Computed properties of Sr2ZnO2Cl2 (I4/mmm)

This crystal was derived from Sr2CoO2Cl2 (I4/mmm) by replacing Co by Zn.

Our DFT code relaxed the cell in r2SCAN, with our DFT code's soft PAW datasets, plane waves to 500 eV, Gaussian smearing of 0.1 eV. A copy was also relaxed with the hybrid HSE06 (our DFT code) and PBEsol (our DFT code).

Computing times, on virtual CPUs of a shared AMD EPYC server
Method | k-points | One run
r2SCAN (our DFT code) | 9×9×9 | 68 s on 1 CPU
PBEsol (our DFT code) | 9×9×9 | 41 s on 1 CPU
r2SCAN-L (VASP) | 9×9×9 | not given
r2SCAN+rVV10 (our DFT code) | 9×9×9 | 38 s on 1 CPU
HISS (our DFT code) | 9×9×9 | 65 s on 8 CPUs
HSE06 (our DFT code) | 9×9×9 | 54 s on 8 CPUs
HSE06 (VASP) | 8×8×8 | not given
One run is the wall time to compute the 7-atom cell from scratch, at fixed geometry with those k-points, plus any analysis of its bands, orbitals and charges, which differs between methods. HSE06 (VASP) takes its exact exchange from every second k-point along each axis.

Property | r2SCAN | HSE06 | PBEsol
Band gap (eV) | 2.35 | 3.35 | 1.75
Formation energy (eV/atom) | −2.565 | −2.375 | −2.351
Volume per atom (Å³) | 18.04 | 18.20 | 17.58
Bulk modulus (GPa) | n/a | n/a | 65
Harmonic-mean electron mass (m_e) | 0.395 | 0.368 | 0.365

In r2SCAN the gap is indirect; the valence edge is mainly O p and Zn d. Local-orbital BLYP in the program SIESTA disagrees on the volume per atom, giving 19.80 Å³. The hybrid HISS in our DFT code disagrees on the band gap, giving 4.21 eV.

The measured lattice constant a is 4.06981 Å at 295 K (Su, 2017; one of 2 reports), while r2SCAN gives 4.062 Å. The measured lattice constant c is 15.2008 Å at 295 K (Su, 2017; one of 2 reports), while r2SCAN gives 15.304 Å. The measured volume per atom is 17.98 Å³ at 295 K (Su et al., 2017), while r2SCAN gives 18.04 Å³. The measured band gap is 3.66 eV at 295 K (Su, 2017), while HSE06 gives 3.35 eV.

At 0 K, r2SCAN finds no imaginary vibration at the zone centre.

The crystal is tetragonal, I4/mmm (No. 139), with a = 4.062 Å, c = 15.304 Å. Its sites are O 4c (0, 1/2, 0); Cl 4e (0, 0, 0.1812); Zn 2a (0, 0, 0); Sr 4e (0, 0, 0.3932).